Relaxed structures: CsCNS

Films of CsCNS with (100) faces were cut to different thicknesses. Each has the bulk's composition, and bare surfaces. The in-plane lattice was held at the bulk's, and all atoms relaxed.

The (100) surface of CsCNS (Pnma), 4.0 Å film, relaxed in PBEsol (VASP):
8
Lattice="6.2431 0 0 0 8.2621 0 0 0 16.6903" pbc="T T F"
S 1.561 6.137 6.458
C 1.561 4.65 7.119
N 1.561 3.566 7.613
Cs 4.682 4.886 7.974
Cs 1.561 0.755 8.716
N 4.682 7.697 9.077
C 4.682 0.519 9.572
S 4.682 2.006 10.232

The (100) surface of CsCNS (Pnma), 7.9 Å film, relaxed in PBEsol (VASP):
16
Lattice="6.2431 0 0 0 8.2621 0 0 0 20.6568" pbc="T T F"
S 1.561 5.318 6.578
Cs 1.561 0.501 7.732
C 1.561 4.236 7.791
N 4.682 8.231 8.215
N 1.561 3.446 8.685
Cs 4.682 5.137 8.832
C 4.682 0.749 9.116
S 4.682 1.833 10.333
S 1.561 6.429 10.324
C 1.561 7.513 11.54
Cs 1.561 3.125 11.825
N 4.682 4.816 11.972
N 1.561 0.031 12.442
C 4.682 4.026 12.866
Cs 4.682 7.761 12.925
S 4.682 2.944 14.079

The (100) surface of CsCNS (Pnma), 11.9 Å film, relaxed in PBEsol (VASP):
24
Lattice="6.2431 0 0 0 8.2621 0 0 0 24.6233" pbc="T T F"
S 1.561 5.527 6.543
Cs 1.561 0.676 7.783
C 1.561 4.456 7.761
N 4.682 8.156 8.099
N 1.561 3.669 8.66
Cs 4.682 5.142 8.836
C 4.682 0.661 9.012
S 4.682 1.734 10.237
S 1.561 6.719 10.496
Cs 1.561 3.298 11.742
C 1.561 7.806 11.711
N 4.682 4.443 12.002
N 1.561 0.312 12.621
C 4.682 3.675 12.912
Cs 4.682 7.429 12.881
S 4.682 2.588 14.128
S 1.561 5.865 14.386
C 1.561 4.792 15.612
Cs 1.561 1.011 15.787
N 4.682 7.8 15.964
N 1.561 4.025 16.524
Cs 4.682 4.807 16.841
C 4.682 0.325 16.863
S 4.682 1.396 18.081
